Crystal record: GeInSbSe4 (I-4m2)

GeInSbSe4 was derived from GeBiSbTe4 (I-4m2; itself made from GeSb2Te4 by substitution) by replacing Te by Se, then replacing Bi by In.

How was it computed?
PBEsol: plane-wave DFT (VASP), gave the structure
PET-OMat-S: machine-learned potential, relaxed for itself

Computing times, on virtual CPUs of a shared server
Method | k-points | One run
PBEsol (VASP) | 9×9×9 | 3.6 min on 2 CPUs
PET-OMat-S | n/a | under 1 s on 1 CPU
One run is the wall time to compute the 7-atom cell from scratch, at fixed geometry with those k-points, plus any analysis of its bands, orbitals and charges, which differs between methods.

A machine-learned potential finds that this structure, once disturbed, distorts and gains at least 40 meV per atom. The density of states is a broadened average over interpolated bands, and can be 20% or more from the value at the Fermi level itself. The orbitals' densities at the program's own Fermi level add up to more than the PBEsol density of states. Two such values in three are over 10% too low, and some by half.

What does the calculation predict?
Method | Formation energy (eV/atom) | Volume per atom (Å³) | Density of states at E_F (states/eV per atom)
PBEsol | −0.247 | 24.81 | 0.15
PET-OMat-S | −0.228 | 26.35 | n/a

It has no band gap in PBEsol.

What is known of its stability?
At 0 K, PET-OMat-S finds it unstable, with imaginary vibration at the zone centre (down to 152i cm⁻¹).

Where are the atoms?
data_GeInSbSe4
_symmetry_space_group_name_H-M 'I-4m2'
_symmetry_Int_Tables_number 119
_cell_length_a 5.643
_cell_length_b 5.643
_cell_length_c 10.908
_cell_angle_alpha 90
_cell_angle_beta 90
_cell_angle_gamma 90
loop_
_atom_site_label
_atom_site_fract_x
_atom_site_fract_y
_atom_site_fract_z
Ge1 0 0 0
Sb1 0 0 0.5
Se1 0.5 0 0.0023
Se2 0 0 0.2448
In1 0.5 0 0.25